Relaxed structures: NbRuNiAl

Films of NbRuNiAl with (100) faces were cut to different thicknesses. Each has the bulk's composition, and bare surfaces. The in-plane lattice was held at the bulk's, and all atoms relaxed.

The (100) surface of NbRuNiAl (I-4m2), 4.0 Å film, relaxed in r2SCAN:
8
Lattice="6.9304 0 0 0 4.0196 0 0 0 14.9944" pbc="T T F"
Ni 5.605 0 6.416
Al 0.134 2.01 6.421
Nb 3.042 2.01 6.426
Ru 1.615 0 6.931
Ru 5.08 2.01 8.064
Al 3.599 0 8.573
Nb 6.507 0 8.569
Ni 2.14 2.01 8.578

The (100) surface of NbRuNiAl (I-4m2), 4.0 Å film, relaxed in PBEsol:
8
Lattice="6.9496 0 0 0 3.9868 0 0 0 14.9944" pbc="T T F"
Ni 5.534 0 6.428
Al 0.146 1.993 6.41
Nb 3.091 1.993 6.446
Ru 1.653 0 6.928
Ru 5.128 1.993 8.066
Nb 6.566 0 8.548
Al 3.62 0 8.584
Ni 2.059 1.993 8.567

The (100) surface of NbRuNiAl (I-4m2), 4.0 Å film, relaxed in r2SCAN+rVV10:
8
Lattice="6.9083 0 0 0 4.0127 0 0 0 14.9944" pbc="T T F"
Ni 5.555 0 6.429
Al 0.133 2.006 6.412
Nb 3.054 2.006 6.425
Ru 1.62 0 6.918
Ru 5.075 2.006 8.077
Al 3.587 0 8.582
Nb 6.508 0 8.57
Ni 2.101 2.006 8.565

The (100) surface of NbRuNiAl (I-4m2), 6.0 Å film, relaxed in r2SCAN:
12
Lattice="6.9304 0 0 0 4.0196 0 0 0 16.9887" pbc="T T F"
Nb 3.547 2.01 6.418
Al 6.866 2.01 6.409
Ru 1.696 0 6.555
Ni 5.151 0 6.691
Nb 0.087 0 8.494
Al 3.389 0 8.494
Ni 1.96 2.01 8.494
Ru 5.091 2.01 8.494
Ni 5.151 0 10.298
Ru 1.696 0 10.434
Nb 3.547 2.01 10.571
Al 6.866 2.01 10.58

The (100) surface of NbRuNiAl (I-4m2), 6.0 Å film, relaxed in PBEsol:
12
Lattice="6.9496 0 0 0 3.9868 0 0 0 16.9887" pbc="T T F"
Nb 3.522 1.993 6.43
Al 6.907 1.993 6.425
Ru 1.739 0 6.585
Ni 5.155 0 6.703
Nb 0.058 0 8.494
Al 3.417 0 8.494
Ni 1.937 1.993 8.494
Ru 5.115 1.993 8.494
Ni 5.155 0 10.286
Ru 1.739 0 10.404
Nb 3.522 1.993 10.558
Al 6.907 1.993 10.564

The (100) surface of NbRuNiAl (I-4m2), 6.0 Å film, relaxed in r2SCAN+rVV10:
12
Lattice="6.9083 0 0 0 4.0127 0 0 0 16.9887" pbc="T T F"
Nb 3.528 2.006 6.414
Al 6.847 2.006 6.405
Ru 1.701 0 6.559
Ni 5.135 0 6.69
Nb 0.078 0 8.494
Al 3.383 0 8.494
Ni 1.946 2.006 8.494
Ru 5.077 2.006 8.494
Ni 5.135 0 10.299
Ru 1.701 0 10.429
Nb 3.528 2.006 10.575
Al 6.847 2.006 10.584

The (100) surface of NbRuNiAl (I-4m2), 8.0 Å film, relaxed in r2SCAN:
16
Lattice="6.9304 0 0 0 4.0196 0 0 0 18.9831" pbc="T T F"
Nb 3.555 2.01 6.417
Al 6.859 2.01 6.358
Ru 1.718 0 6.58
Ni 5.117 0 6.649
Nb 0.033 0 8.417
Al 3.435 0 8.495
Ni 1.862 2.01 8.469
Ru 5.143 2.01 8.465
Ru 1.678 0 10.518
Ni 5.327 0 10.514
Al 6.9 2.01 10.488
Nb 3.498 2.01 10.566
Ni 1.652 2.01 12.334
Ru 5.183 2.01 12.403
Nb 0.09 0 12.566
Al 3.394 0 12.625

The (100) surface of NbRuNiAl (I-4m2), 8.0 Å film, relaxed in PBEsol:
16
Lattice="6.9496 0 0 0 3.9868 0 0 0 18.9831" pbc="T T F"
Nb 3.545 1.993 6.449
Al 6.888 1.993 6.374
Ru 1.744 0 6.612
Ni 5.122 0 6.674
Nb 0.029 0 8.419
Al 3.451 0 8.519
Ni 1.857 1.993 8.485
Ru 5.164 1.993 8.472
Ru 1.689 0 10.512
Ni 5.332 0 10.498
Al 6.926 1.993 10.464
Nb 3.504 1.993 10.564
Ni 1.647 1.993 12.309
Ru 5.219 1.993 12.371
Nb 0.07 0 12.534
Al 3.413 0 12.609

The (100) surface of NbRuNiAl (I-4m2), 8.0 Å film, relaxed in r2SCAN+rVV10:
16
Lattice="6.9083 0 0 0 4.0127 0 0 0 18.9831" pbc="T T F"
Nb 3.538 2.006 6.416
Al 6.839 2.006 6.354
Ru 1.718 0 6.581
Ni 5.104 0 6.652
Nb 0.031 0 8.42
Al 3.425 0 8.498
Ni 1.851 2.006 8.471
Ru 5.128 2.006 8.467
Ru 1.674 0 10.516
Ni 5.305 0 10.512
Al 6.879 2.006 10.486
Nb 3.485 2.006 10.563
Ni 1.649 2.006 12.331
Ru 5.172 2.006 12.402
Nb 0.084 0 12.567
Al 3.385 0 12.629
